Relaxed structures: SiO2

In SiO2, every O atom was replaced by S or Se. Each began in the structure of SiO2, and the atoms and the lattice relaxed within its symmetry.

SiS2 (P6222), unstable to distortion according to a learned potential, relaxed in r2SCAN (VASP):
{"group": "P6_222", "cell": {"a": 6.284, "c": 6.918}, "sites": [["S", "6j", 0.1697, 0.3393, 0.5], ["Si", "3c", 0, 0.5, "2/3"]]}

SiS2 (P6222), unstable to distortion according to a learned potential, relaxed in LDA (GPAW):
{"group": "P6_222", "cell": {"a": 6.173, "c": 6.92}, "sites": [["S", "6j", 0.1643, 0.3286, 0.5], ["Si", "3c", 0, 0.5, "2/3"]]}

SiSe2 (P6222), unstable to distortion according to a learned potential, relaxed in r2SCAN (VASP):
{"group": "P6_222", "cell": {"a": 6.715, "c": 7.316}, "sites": [["Se", "6j", 0.1651, 0.3302, 0.5], ["Si", "3c", 0, 0.5, "2/3"]]}

SiSe2 (P6222), unstable to distortion according to a learned potential, relaxed in LDA (GPAW):
{"group": "P6_222", "cell": {"a": 6.577, "c": 7.31}, "sites": [["Se", "6j", 0.1599, 0.3198, 0.5], ["Si", "3c", 0, 0.5, "2/3"]]}
